Relaxed structures: TiMoC

In TiMoC, every Mo atom was replaced by V or Cr. Each began in the structure of TiMoC, and the atoms and the lattice relaxed within its symmetry.

TiMoC (R3m), relaxed in WC (Quantum ESPRESSO):
{"group": "R3m", "cell": {"a": 3.025, "c": 14.182}, "sites": [["C", "3a", 0, 0, 0.4998], ["Mo", "3a", 0, 0, 0.752], ["Ti", "3a", 0, 0, 0.2482]]}

TiMoC (R3m), relaxed in SCAN (VASP):
{"group": "R3m", "cell": {"a": 3.037, "c": 14.249}, "sites": [["C", "3a", 0, 0, 0.4998], ["Mo", "3a", 0, 0, 0.752], ["Ti", "3a", 0, 0, 0.2482]]}

TiCrC (R3m), relaxed in PBE (VASP):
{"group": "R3m", "cell": {"a": 2.985, "c": 13.301}, "sites": [["C", "3a", 0, 0, 0.4919], ["Cr", "3a", 0, 0, 0.7564], ["Ti", "3a", 0, 0, 0.2517]]}

TiCrC (R3m), relaxed in WC (Quantum ESPRESSO):
{"group": "R3m", "cell": {"a": 2.959, "c": 13.179}, "sites": [["C", "3a", 0, 0, 0.4919], ["Cr", "3a", 0, 0, 0.756], ["Ti", "3a", 0, 0, 0.2521]]}

TiCrC (R3m), relaxed in SCAN (VASP):
{"group": "R3m", "cell": {"a": 2.981, "c": 13.145}, "sites": [["C", "3a", 0, 0, 0.5086], ["Cr", "3a", 0, 0, 0.2437], ["Ti", "3a", 0, 0, 0.7478]]}

TiCrC (R3m), held on the lattice of TiMoC, spin-polarized, relaxed in PBE (VASP):
{"group": "R3m", "cell": {"a": 3.05, "c": 14.3}, "sites": [["C", "3a", 0, 0, 0.5067], ["Cr", "3a", 0, 0, 0.2401], ["Ti", "3a", 0, 0, 0.7531]]}
